Relaxed structures: Ca2CuGa3Al4

In Ca2CuGa3Al4, one Ga atom in 9 (5-fold site) was replaced by Ge, In or Hg. All runs used one cell of 30 atoms, in which the atoms and the lattice relaxed.

Ca2CuGa3Al4 (C222), relaxed in r2SCAN (our DFT code):
{"group": "C222", "cell": {"a": 5.907, "b": 5.913, "c": 11.008}, "sites": [["Al", "2c", 0, 0.5, 0.5], ["Al", "2d", 0, 0, 0.5], ["Al", "4k", 0.25, 0.25, 0.8719], ["Ca", "4k", 0.25, 0.25, 0.2399], ["Cu", "2a", 0, 0, 0], ["Ga", "2b", 0, 0.5, 0], ["Ga", "4k", 0.25, 0.25, 0.6432]]}

Ca2CuGa3Al4 (C222), relaxed in PBEsol (our DFT code):
{"group": "C222", "cell": {"a": 5.863, "b": 5.876, "c": 10.985}, "sites": [["Al", "2c", 0, 0.5, 0.5], ["Al", "2d", 0, 0, 0.5], ["Al", "4k", 0.25, 0.25, 0.8714], ["Ca", "4k", 0.25, 0.25, 0.2411], ["Cu", "2a", 0, 0, 0], ["Ga", "2b", 0, 0.5, 0], ["Ga", "4k", 0.25, 0.25, 0.644]]}

Ca2CuGa3Al4 (C222), relaxed in GAM (VASP):
{"group": "C222", "cell": {"a": 5.746, "b": 5.759, "c": 11.398}, "sites": [["Al", "2c", 0, 0.5, 0.5], ["Al", "2d", 0, 0, 0.5], ["Al", "4k", 0.25, 0.25, 0.8666], ["Ca", "4k", 0.25, 0.25, 0.2508], ["Cu", "2a", 0, 0, 0], ["Ga", "2b", 0, 0.5, 0], ["Ga", "4k", 0.25, 0.25, 0.648]]}

Ca2CuGa3Al4 (C222), relaxed in HSE06 (our DFT code):
{"group": "C222", "cell": {"a": 5.935, "b": 5.945, "c": 11.087}, "sites": [["Al", "2c", 0, 0.5, 0.5], ["Al", "2d", 0, 0, 0.5], ["Al", "4k", 0.25, 0.25, 0.8711], ["Ca", "4k", 0.25, 0.25, 0.2403], ["Cu", "2a", 0, 0, 0], ["Ga", "2b", 0, 0.5, 0], ["Ga", "4k", 0.25, 0.25, 0.6432]]}

Ge substituting for Ga (5-fold site) in Ca2CuGa3Al4 (C222), 1 in 9, relaxed in r2SCAN (our DFT code):
30
Lattice="4.2108 4.1976 0 -8.4132 4.1891 0 0 0 10.9076" pbc="T T T"
Cu -4.205 4.192 0.012
Ga -2.1 6.291 0.006
Al -6.331 4.207 1.375
Al -2.079 4.177 1.375
Al 2.107 4.196 1.412
Ca -4.221 2.11 2.598
Ca 0.001 2.097 2.628
Ca -4.189 6.274 2.598
Ga -6.317 4.2 3.895
Ga -2.093 4.183 3.895
Ga 2.107 4.196 3.925
Al -4.205 4.192 5.443
Al -0.005 4.212 5.446
Al -4.194 8.37 5.446
Al -2.121 2.104 5.453
Al -6.289 6.28 5.453
Al -2.1 6.291 5.45
Ga -4.207 2.096 7.01
Ge 0.001 2.097 7.01
Ga -4.204 6.288 7.01
Ca -6.308 4.188 8.298
Ca -2.103 4.196 8.298
Ca 2.107 4.196 8.301
Al -4.219 2.108 9.512
Al -4.191 6.276 9.512
Al 0.001 2.097 9.56
Ga -2.13 2.073 10.898
Cu 0.033 4.216 10.902
Cu 4.181 4.176 10.902
Ga -6.281 6.311 10.898

Ge substituting for Ga (5-fold site) in Ca2CuGa3Al4 (C222), 1 in 9, relaxed in PBEsol (our DFT code):
30
Lattice="4.1814 4.173 0 -8.3547 4.1649 0 0 0 10.8847" pbc="T T T"
Cu -4.176 4.168 0.013
Ga -2.085 6.254 0.013
Al -2.061 4.147 1.375
Al -6.291 4.188 1.375
Al 2.092 4.172 1.422
Ca -4.193 2.098 2.607
Ca 0.001 2.085 2.639
Ca -4.159 6.237 2.607
Ga -6.274 4.178 3.876
Ga -2.078 4.158 3.876
Ga 2.092 4.172 3.913
Al -2.104 2.093 5.443
Al -4.176 4.168 5.429
Al -0.006 4.186 5.439
Al -6.248 6.242 5.443
Al -2.085 6.254 5.433
Al -4.164 8.323 5.439
Ga -4.18 2.086 6.999
Ge 0.001 2.085 7.009
Ga -4.172 6.249 6.999
Ca -6.267 4.167 8.265
Ca -2.085 4.168 8.265
Ca 2.092 4.172 8.267
Al -4.196 2.1 9.482
Al 0.001 2.085 9.54
Al -4.156 6.235 9.482
Ga -2.122 2.053 10.874
Cu 4.146 4.144 10.878
Cu 0.038 4.199 10.878
Ga -6.23 6.282 10.874

Ge substituting for Ga (5-fold site) in Ca2CuGa3Al4 (C222), 1 in 9, relaxed in GAM (VASP):
30
Lattice="4.0666 4.0788 0 -8.136 4.0816 0 0 0 11.3673" pbc="T T T"
Ga -2.041 2.038 0.001
Cu -4.068 4.081 0.021
Ga -6.096 6.123 0.001
Ga -2.035 6.12 0.012
Al -6.126 4.087 1.515
Al -2.011 4.074 1.515
Al 2.033 4.079 1.517
Ca -4.073 2.055 2.85
Ca -4.064 6.107 2.85
Ca 0 2.04 2.864
Ga -6.112 4.082 4.003
Ga -2.025 4.08 4.003
Ga 2.033 4.079 4.004
Al -2.031 2.042 5.674
Al 2.031 2.038 5.674
Al -4.068 4.081 5.68
Al 0.003 4.082 5.687
Al 4.063 4.077 5.687
Al -2.035 6.12 5.684
Ga -4.059 2.044 7.361
Ge 0 2.04 7.362
Ga -4.078 6.118 7.361
Ca -6.103 4.071 8.514
Ca -2.034 4.09 8.514
Ca 2.033 4.079 8.535
Al -4.074 2.063 9.849
Al -4.063 6.099 9.849
Al 0 2.04 9.859
Cu 0.009 4.088 11.349
Cu 4.057 4.071 11.349

Ge substituting for Ga (5-fold site) in Ca2CuGa3Al4 (C222), 1 in 9, relaxed in HSE06 (our DFT code):
30
Lattice="4.2322 4.2152 0 -8.462 4.2128 0 0 0 10.9823" pbc="T T T"
Cu -4.231 4.214 0.014
Ga -2.114 6.321 0.007
Al -6.366 4.228 1.399
Al -2.095 4.199 1.399
Al 2.116 4.215 1.424
Ca -4.245 2.12 2.623
Ca -4.216 6.307 2.623
Ca 0 2.107 2.654
Ga -6.355 4.224 3.926
Ga -2.106 4.203 3.926
Ga 2.116 4.215 3.95
Al -2.132 2.114 5.495
Al -4.231 4.214 5.481
Al -0.006 4.229 5.485
Al -6.329 6.313 5.495
Al -2.114 6.321 5.491
Al -4.223 8.414 5.485
Ge 0 2.107 7.048
Ga -4.23 2.107 7.059
Ga -4.231 6.32 7.059
Ca -6.343 4.209 8.349
Ca -2.118 4.218 8.349
Ca 2.116 4.215 8.349
Al -4.241 2.117 9.571
Al 0 2.107 9.598
Al -4.22 6.31 9.571
Ga -2.134 2.09 10.97
Cu 0.025 4.227 10.974
Cu 4.208 4.202 10.974
Ga -6.328 6.337 10.97

In substituting for Ga (5-fold site) in Ca2CuGa3Al4 (C222), 1 in 9, relaxed in r2SCAN (our DFT code):
30
Lattice="4.1993 4.2042 0 -8.4044 4.2101 0 0 0 11.0845" pbc="T T T"
Ga -2.188 2.118 0.031
Cu -0.008 4.292 0.03
Ga -6.219 6.299 0.031
Cu -4.199 8.328 0.03
Al -6.295 4.195 1.414
Al -2.111 4.221 1.414
Al 2.099 4.205 1.404
Ca -4.195 2.101 2.642
Ca -0.001 2.103 2.621
Ca -4.211 6.315 2.642
Ga -6.284 4.187 3.935
Ga -2.122 4.229 3.935
Ga 2.099 4.205 3.918
Al -2.161 2.11 5.469
Al -4.203 4.208 5.544
Al -0.007 4.266 5.473
Al -6.245 6.306 5.469
Al -2.104 6.31 5.542
Al -4.2 8.354 5.473
Ga -4.201 2.104 7.118
Ga -4.205 6.312 7.118
In -0.001 2.103 7.18
Ca -6.294 4.198 8.459
Ca -2.113 4.218 8.459
Ca 2.099 4.205 8.548
Al -4.221 2.122 9.643
Al -4.185 6.294 9.643
Al -0.001 2.103 9.853
Cu -4.203 4.208 11.068
Ga -2.104 6.31 11.077

In substituting for Ga (5-fold site) in Ca2CuGa3Al4 (C222), 1 in 9, relaxed in PBEsol (our DFT code):
30
Lattice="4.1659 4.1705 0 -8.347 4.1856 0 0 0 11.0648" pbc="T T T"
Ga -2.189 2.112 0.031
Cu -0.018 4.271 0.03
Ga -6.163 6.249 0.031
Cu -4.168 8.261 0.03
Al -6.251 4.165 1.421
Al -2.101 4.196 1.421
Al 2.08 4.173 1.399
Ca -0.003 2.088 2.624
Ca -4.188 6.274 2.654
Ca 0.002 6.258 2.654
Ga -6.24 4.159 3.921
Ga -2.112 4.202 3.921
Ga 2.08 4.173 3.898
Al -2.139 2.095 5.457
Al -4.176 4.181 5.536
Al -0.01 4.227 5.461
Al -6.213 6.266 5.457
Al -2.093 6.266 5.533
Al -4.177 8.305 5.461
Ga -4.184 6.275 7.11
Ga -0.002 6.257 7.11
In -0.003 2.088 7.186
Ca -6.251 4.173 8.429
Ca -2.101 4.188 8.429
Ca 2.08 4.173 8.535
Al -4.199 2.113 9.61
Al -4.153 6.248 9.61
Al -0.003 2.088 9.844
Cu -4.176 4.181 11.048
Ga -2.093 6.266 11.056

In substituting for Ga (5-fold site) in Ca2CuGa3Al4 (C222), 1 in 9, relaxed in GAM (VASP):
30
Lattice="4.0805 4.0745 0 -8.1911 4.1046 0 0 0 11.502" pbc="T T T"
Ga -2.123 2.105 0.037
Cu -4.101 4.095 0.02
Cu -0.05 4.155 0.023
Ga -6.078 6.084 0.037
Cu -4.07 8.109 0.023
Al 2.035 4.079 1.473
Al -6.138 4.058 1.552
Al -2.063 4.131 1.552
Ca -4.065 2.043 2.844
Ca -4.137 6.146 2.844
Ca -0.005 2.042 2.872
Ga -6.086 4.019 4.033
Ga 2.035 4.079 3.979
Ga -2.115 4.17 4.033
Al -2.08 2.07 5.613
Al -0.024 4.124 5.619
Al -6.121 6.119 5.613
Al -4.097 8.139 5.619
Al -4.101 4.095 5.8
Al -2.06 6.132 5.823
Ga 0.088 6.042 7.434
Ga -4.208 6.222 7.434
In -0.005 2.042 7.484
Ca -6.116 4.048 8.613
Ca -2.086 4.141 8.613
Ca 2.035 4.079 9.019
Al -4.114 2.099 9.945
Al -4.087 6.091 9.945
Al -0.005 2.042 10.141
Ga -2.06 6.132 11.486

In substituting for Ga (5-fold site) in Ca2CuGa3Al4 (C222), 1 in 9, relaxed in HSE06 (our DFT code):
30
Lattice="4.2154 4.2239 0 -8.4413 4.2343 0 0 0 11.167" pbc="T T T"
Ga -2.179 2.126 0.032
Cu -0.008 4.3 0.027
Ga -6.265 6.335 0.032
Cu -4.221 8.385 0.027
Al -6.323 4.219 1.433
Al -2.122 4.243 1.433
Al 2.106 4.226 1.429
Ca -0.002 2.114 2.649
Ca -4.232 6.349 2.662
Ca 0.002 6.337 2.662
Ga -6.311 4.21 3.966
Ga 2.106 4.226 3.952
Ga -2.134 4.252 3.966
Al -2.173 2.123 5.51
Al -0.01 4.29 5.517
Al -6.272 6.339 5.51
Al -4.22 8.396 5.517
Al -4.222 4.231 5.588
Al -2.115 6.343 5.584
Ga -4.22 2.117 7.175
In -0.002 2.114 7.22
Ga -4.225 6.345 7.175
Ca -6.321 4.22 8.522
Ca -2.124 4.242 8.522
Ca 2.106 4.226 8.601
Al -4.233 2.129 9.712
Al -4.211 6.332 9.712
Al -0.002 2.114 9.892
Cu -4.222 4.231 11.15
Ga -2.115 6.343 11.16

Hg substituting for Ga (5-fold site) in Ca2CuGa3Al4 (C222), 1 in 9, relaxed in r2SCAN (our DFT code):
30
Lattice="4.1707 4.173 0 -8.3526 4.1842 0 0 0 11.1203" pbc="T T T"
Ga -2.12 2.113 0.021
Cu -0.024 4.211 0.022
Ga -6.236 6.248 0.021
Cu -4.162 8.323 0.022
Al -6.249 4.164 1.435
Al -2.107 4.197 1.435
Al 2.083 4.175 1.412
Ca -0.002 2.088 2.648
Ca -4.194 6.28 2.672
Ca 0.009 6.254 2.672
Ga 2.083 4.175 3.936
Ga -6.256 4.169 3.956
Ga -2.1 4.192 3.956
Al -2.119 2.091 5.52
Al -0.004 4.207 5.523
Al -6.237 6.27 5.52
Al -4.182 8.326 5.523
Al -4.178 4.18 5.562
Al -2.093 6.267 5.562
Ga -4.176 2.092 7.147
Ga -4.181 6.269 7.147
Hg -0.002 2.088 7.186
Ca -6.27 4.184 8.465
Ca -2.086 4.177 8.465
Ca 2.083 4.175 8.505
Al -4.18 2.098 9.685
Al -4.176 6.263 9.685
Al -0.002 2.088 9.762
Cu -4.178 4.18 11.111
Ga -2.093 6.267 11.108

Hg substituting for Ga (5-fold site) in Ca2CuGa3Al4 (C222), 1 in 9, relaxed in PBEsol (our DFT code):
30
Lattice="4.1443 4.1428 0 -8.3016 4.1559 0 0 0 11.0967" pbc="T T T"
Ga -2.11 2.105 0.019
Cu -0.03 4.182 0.023
Ga -6.196 6.198 0.019
Cu -4.131 8.264 0.023
Al -6.208 4.132 1.439
Al 2.07 4.145 1.403
Al -2.098 4.171 1.439
Ca -0.002 2.074 2.643
Ca -4.171 6.237 2.672
Ca 0.009 6.209 2.672
Ga -6.217 4.139 3.94
Ga 2.07 4.145 3.912
Ga -2.089 4.164 3.94
Al -2.106 2.075 5.508
Al -0.003 4.178 5.507
Al -6.2 6.228 5.508
Al -4.159 8.268 5.507
Al -4.153 4.152 5.552
Al -2.081 6.223 5.554
Ga -4.157 6.228 7.144
Ga -0.004 6.218 7.144
Hg -0.002 2.074 7.175
Ca -2.077 4.15 8.444
Ca -6.229 4.153 8.444
Ca 2.07 4.145 8.493
Al -4.156 2.083 9.66
Al -0.002 2.074 9.739
Al -4.15 6.22 9.66
Cu -4.153 4.152 11.089
Ga -2.081 6.223 11.083

Hg substituting for Ga (5-fold site) in Ca2CuGa3Al4 (C222), 1 in 9, relaxed in GAM (VASP):
30
Lattice="4.0704 4.0726 0 -8.1659 4.0978 0 0 0 11.5151" pbc="T T T"
Ga -2.087 2.085 0.03
Cu -0.04 4.12 0.023
Ga -6.087 6.094 0.03
Cu -4.064 8.131 0.023
Al -6.106 4.062 1.546
Al -2.069 4.117 1.546
Al 2.031 4.077 1.492
Ca -4.112 6.144 2.847
Ca 0.008 6.108 2.847
Ca -0.004 2.041 2.863
Ga -6.089 4.05 4.026
Ga -2.085 4.129 4.026
Ga 2.031 4.077 3.989
Al -2.07 2.055 5.64
Al -0.017 4.109 5.644
Al -6.105 6.124 5.64
Al -4.087 8.142 5.644
Al -4.087 4.089 5.758
Al -2.052 6.126 5.761
Ga 0.036 6.076 7.423
Ga -4.14 6.176 7.423
Hg -0.004 2.041 7.492
Ca -6.111 4.072 8.763
Ca -2.063 4.107 8.763
Ca 2.031 4.077 8.968
Al -4.092 2.062 9.957
Al -4.082 6.116 9.957
Al -0.004 2.041 10.084
Cu -4.087 4.089 11.506
Ga -2.052 6.126 11.503

Hg substituting for Ga (5-fold site) in Ca2CuGa3Al4 (C222), 1 in 9, relaxed in HSE06 (our DFT code):
30
Lattice="4.1901 4.189 0 -8.3949 4.2037 0 0 0 11.2101" pbc="T T T"
Ga -2.122 2.119 0.018
Cu -0.024 4.22 0.023
Ga -6.278 6.279 0.018
Cu -4.186 8.367 0.023
Al 2.093 4.191 1.435
Al -6.28 4.184 1.455
Al -2.119 4.214 1.455
Ca -0.002 2.097 2.672
Ca -4.217 6.306 2.691
Ca 0.007 6.28 2.691
Ga -6.288 4.187 3.988
Ga -2.112 4.21 3.988
Ga 2.093 4.191 3.969
Al -2.129 2.1 5.567
Al -4.2 4.199 5.607
Al -0.005 4.224 5.567
Al -6.271 6.297 5.567
Al -2.105 6.293 5.61
Al -4.205 8.362 5.567
Ga -4.196 2.101 7.208
Hg -0.002 2.097 7.237
Ga -4.204 6.297 7.208
Ca -6.301 4.203 8.536
Ca -2.099 4.195 8.536
Ca 2.093 4.191 8.57
Al -4.198 2.104 9.758
Al -0.002 2.097 9.819
Al -4.201 6.294 9.758
Cu -4.2 4.199 11.202
Ga -2.105 6.293 11.196
